Relaxed structures: Hg6SSe5

In Hg6SSe5, one Se atom in 15 (site 2 of 3) was replaced by Sb or I. All runs used one cell of 36 atoms, in which the atoms and the lattice relaxed.

Hg6SSe5 (C2), relaxed in r2SCAN+D3(BJ):
{"group": "C2", "cell": {"a": 7.44, "b": 4.308, "c": 19.544, "beta": 90.27}, "sites": [["Hg", "4c", 0.0026, 0.7052, 0.252], ["Hg", "4c", 0.1391, 0.1407, 0.5801], ["Hg", "4c", 0.1499, 0.154, 0.084], ["S", "2b", 0, 0.4854, 0.5], ["Se", "2a", 0, 0.5151, 0], ["Se", "4c", 0.2432, 0.2503, 0.832], ["Se", "4c", 0.2479, 0.2496, 0.3358]]}

Hg6SSe5 (C2), relaxed in rVV10:
{"group": "C2", "cell": {"a": 7.531, "b": 4.367, "c": 19.863, "beta": 90.35}, "sites": [["Hg", "4c", 0.0027, 0.6934, 0.2523], ["Hg", "4c", 0.1448, 0.1459, 0.5798], ["Hg", "4c", 0.1556, 0.16, 0.0841], ["S", "2b", 0, 0.4943, 0.5], ["Se", "2a", 0, 0.5264, 0], ["Se", "4c", 0.2375, 0.2455, 0.8318], ["Se", "4c", 0.2424, 0.2448, 0.3362]]}

Sb substituting for Se (site 2 of 3) in Hg6SSe5 (C2), 1 in 15, spin-polarized, relaxed in r2SCAN+D3(BJ):
36
Lattice="7.4802 -0.0296 -0.0234 -3.7659 6.4864 0.006 -0.0617 -0.0173 19.5636" pbc="T T T"
Se 3.737 4.391 -0.012
Hg 1.082 0.748 1.622
Hg 4.868 2.796 1.599
Hg 1.155 4.971 1.597
Se 5.644 1.055 3.265
Se 1.905 3.224 3.276
Sb -1.768 5.348 3.281
Hg 3.763 0.846 4.947
Hg 3.634 5.17 4.928
Hg 0.024 2.991 4.961
Se 1.816 1.039 6.557
Se 5.589 3.121 6.586
Se 1.726 5.358 6.613
Hg 6.381 0.556 8.217
Hg 2.648 2.73 8.204
Hg -1.097 4.865 8.246
S -0.024 2.062 9.783
S 3.69 4.207 9.77
S -0.094 6.384 9.8
Hg 1.005 0.581 11.347
Hg 4.715 2.723 11.335
Hg 0.958 4.905 11.354
Se 5.57 1.047 12.976
Se 1.818 3.223 12.987
Se -1.924 5.39 12.996
Hg 3.67 0.877 14.622
Hg -0.086 3.048 14.627
Hg 3.659 5.175 14.616
Se 5.488 3.235 16.235
Se 1.772 1.072 16.265
Se 1.77 5.38 16.264
Hg 6.298 0.664 17.879
Hg 2.546 2.823 17.907
Hg -1.161 5.001 17.889
Se 3.762 0.053 19.513
Se -0.094 2.297 19.507

Sb substituting for Se (site 2 of 3) in Hg6SSe5 (C2), 1 in 15, spin-polarized, relaxed in rVV10 (doubtful):
36
Lattice="7.5541 -0.0216 -0.0276 -3.7959 6.5617 0.0061 -0.0722 -0.0232 19.9341" pbc="T T T"
Hg 1.122 0.743 1.646
Hg 5.011 2.895 1.625
Hg 1.223 5.05 1.623
Se 5.732 1.056 3.329
Se 1.983 3.234 3.341
Sb -1.724 5.379 3.347
Hg 3.795 0.749 5.05
Hg 3.703 5.22 5.034
Hg 0.038 2.972 5.065
Se 1.789 1.048 6.705
Se 5.596 3.149 6.704
Se 1.722 5.41 6.745
Hg 6.397 0.605 8.379
Hg 2.637 2.793 8.382
Hg -1.158 4.946 8.404
S -0.044 2.135 9.983
S 3.726 4.314 9.962
S -0.096 6.499 9.979
Hg 4.807 2.79 11.544
Hg 1.048 0.617 11.559
Hg 1.011 4.987 11.556
Se 5.659 1.042 13.211
Se 1.872 3.241 13.221
Se -1.904 5.431 13.234
Hg 3.694 0.829 14.887
Hg -0.095 3.03 14.895
Hg 3.685 5.186 14.876
Se 5.494 3.256 16.538
Se 1.729 1.056 16.559
Se 1.727 5.428 16.551
Hg 6.299 0.692 18.209
Hg 2.529 2.871 18.223
Hg -1.226 5.089 18.228
Se 3.78 0.104 19.892
Se -0.104 2.35 19.876
Se 3.691 4.467 19.902

I substituting for Se (site 2 of 3) in Hg6SSe5 (C2), 1 in 15, relaxed in r2SCAN+D3(BJ):
36
Lattice="7.4372 0.0304 -0.0545 -3.6922 6.4847 -0.0178 -0.1434 -0.1381 19.72" pbc="T T T"
Se 3.74 4.428 -0.03
Hg 1.626 1.087 1.29
Hg 4.904 2.72 1.479
Hg 1.347 5.067 1.642
Se 5.655 1.062 3.265
Se 1.97 3.202 3.28
I -1.959 5.474 3.289
Hg 0.044 2.79 4.915
Hg 3.847 0.87 5.051
Hg 3.625 4.555 5.26
Se 1.79 1.025 6.569
Se -1.827 3.112 6.65
Se 1.608 5.407 6.687
Hg 6.277 0.527 8.334
Hg 2.544 2.665 8.299
Hg -1.049 4.867 8.28
S 3.595 4.189 9.806
S -0.098 2.028 9.874
S -0.151 6.381 9.907
Hg 4.637 2.729 11.398
Hg 0.925 4.895 11.449
Hg 0.946 0.561 11.455
Se 5.462 1.035 13.05
Se 1.766 3.18 13.064
Se -1.951 5.338 13.078
Hg 3.554 0.819 14.703
Hg -0.151 2.952 14.694
Hg 3.577 5.126 14.659
Se 5.358 3.235 16.252
Se 1.687 5.361 16.326
Se 1.678 1.04 16.389
Hg 6.21 0.662 17.901
Hg 2.489 2.838 17.953
Hg -1.201 4.851 18.012
Se -0.265 2.272 19.588
Se 3.679 -0.087 19.662

I substituting for Se (site 2 of 3) in Hg6SSe5 (C2), 1 in 15, relaxed in rVV10:
36
Lattice="7.4909 0.0317 -0.0416 -3.718 6.5367 -0.0103 -0.1073 -0.0941 20.1192" pbc="T T T"
Se 3.77 4.514 -0.028
Hg 1.46 1.03 1.458
Hg 4.936 2.728 1.529
Hg 1.36 5.116 1.647
Se 5.82 1.028 3.342
Se 2.075 3.203 3.334
I -1.679 5.372 3.335
Hg 0.089 2.83 5.063
Hg 3.92 0.909 5.166
Hg 3.668 4.848 5.281
Se 1.785 1.025 6.725
Se 5.572 3.201 6.735
Se 1.606 5.406 6.882
Hg 6.327 0.577 8.504
Hg 2.572 2.744 8.469
Hg -1.103 4.95 8.467
S 3.663 4.288 10.027
S -0.074 2.109 10.065
S -0.118 6.493 10.115
Hg 4.744 2.796 11.647
Hg 1.005 0.606 11.681
Hg 0.991 4.975 11.688
Se 5.587 1.04 13.321
Se 1.844 3.202 13.332
Se -1.904 5.379 13.343
Hg 3.603 0.807 14.998
Hg -0.134 2.961 15.009
Hg 3.619 5.149 14.986
Se 5.376 3.251 16.638
Se 1.662 1.037 16.723
Se 1.651 5.388 16.687
Hg 6.237 0.708 18.271
Hg 2.484 2.911 18.326
Hg -1.267 5.018 18.375
Se -0.192 2.355 19.97
Se 3.673 0.064 20.091
